Relaxed structures: Cr2AlB2

The amount of V in Cr2AlB2 was varied, by putting it in place of one Cr atom in cells of 25 and 10 atoms. In each cell the atoms and the lattice relaxed.

Cr2AlB2 (Cmmm), relaxed in r2SCAN (VASP):
{"group": "Cmmm", "cell": {"a": 2.909, "b": 10.989, "c": 2.914}, "sites": [["Al", "2a", 0, 0, 0], ["B", "4i", 0, 0.2052, 0], ["Cr", "4j", 0, 0.352, 0.5]]}

V substituting for Cr in Cr2AlB2 (Cmmm), 10% V, relaxed in r2SCAN (VASP):
25
Lattice="1.4597 -5.5037 2.9244 -1.4597 -5.5037 -2.9244 5.8394 0 -2.9247" pbc="T T T"
B 5.839 -8.756 -2.907
B 2.92 -8.744 -2.925
B 4.374 -7.769 -2.915
Al 1.484 -5.499 -2.942
Al 4.356 -5.499 -2.907
B 4.379 -3.243 -2.929
B 2.92 -2.262 -2.925
Cr 1.456 -9.368 -1.463
Cr 4.374 -9.38 -1.462
V 0 -7.111 -1.462
Cr 2.922 -7.133 -1.457
Cr 5.835 -7.138 -1.477
Cr 0 -3.883 -1.462
Cr 2.925 -3.876 -1.462
Cr 5.843 -3.865 -1.461
Cr 4.377 -1.629 -1.468
Cr 1.464 -1.635 -1.448
B 2.92 -8.746 0.004
B 1.465 -7.77 0.011
Al 1.484 -5.498 0.021
Al 4.379 -5.509 0
Al 7.275 -5.498 -0.021
B 1.46 -3.252 -0.017
B -0.005 -2.266 -0.011
B 2.925 -2.265 -0.01

V substituting for Cr in Cr2AlB2 (Cmmm), 10% V, relaxed in PBEsol (VASP):
25
Lattice="1.4561 -5.4989 2.9109 -1.4561 -5.4989 -2.9109 5.8249 0 -2.9111" pbc="T T T"
B 2.913 -8.735 -2.911
B 5.825 -8.743 -2.898
B 4.363 -7.764 -2.902
Al 1.474 -5.495 -2.925
Al 4.351 -5.495 -2.897
B 4.368 -3.239 -2.914
B 2.913 -2.262 -2.911
Cr 1.454 -9.359 -1.457
Cr 4.364 -9.371 -1.455
V 0 -7.103 -1.455
Cr 2.915 -7.129 -1.45
Cr 5.82 -7.135 -1.468
Cr 0 -3.876 -1.455
Cr 2.917 -3.872 -1.456
Cr 5.827 -3.86 -1.454
Cr 4.366 -1.63 -1.461
Cr 1.461 -1.637 -1.444
B 2.913 -8.737 0.002
B 1.462 -7.765 0.01
Al 1.475 -5.494 0.018
Al 4.369 -5.504 0
Al 7.262 -5.494 -0.018
B 1.456 -3.245 -0.013
B -0.005 -2.266 -0.01
B 2.918 -2.265 -0.009

V substituting for Cr in Cr2AlB2 (Cmmm), 25% V, relaxed in r2SCAN (VASP):
10
Lattice="-2.9342 -0.0009 2.9403 2.9342 0.0009 2.9403 1.4688 5.5195 0" pbc="T T T"
Cr 1.474 1.634 1.47
Cr 0.001 3.88 1.47
Al 0 0.01 2.942
Al 2.934 0.011 2.939
B 0.001 2.263 2.918
B -1.466 3.238 2.941
B 1.468 3.239 2.939
B 2.935 2.263 2.962
Cr 1.461 1.645 4.411
V 0.002 3.895 4.411

V substituting for Cr in Cr2AlB2 (Cmmm), 25% V, relaxed in PBEsol (VASP):
10
Lattice="-2.9275 -0.0009 2.9259 2.9275 0.0009 2.9259 1.4653 5.5142 0" pbc="T T T"
Cr 1.47 1.634 1.463
Cr 0.001 3.873 1.463
Al 0 0.009 2.928
Al 2.927 0.01 2.923
B 0.001 2.264 2.908
B 2.928 2.265 2.943
B -1.463 3.232 2.926
B 1.465 3.233 2.925
Cr 1.459 1.642 4.389
V 0.001 3.895 4.389
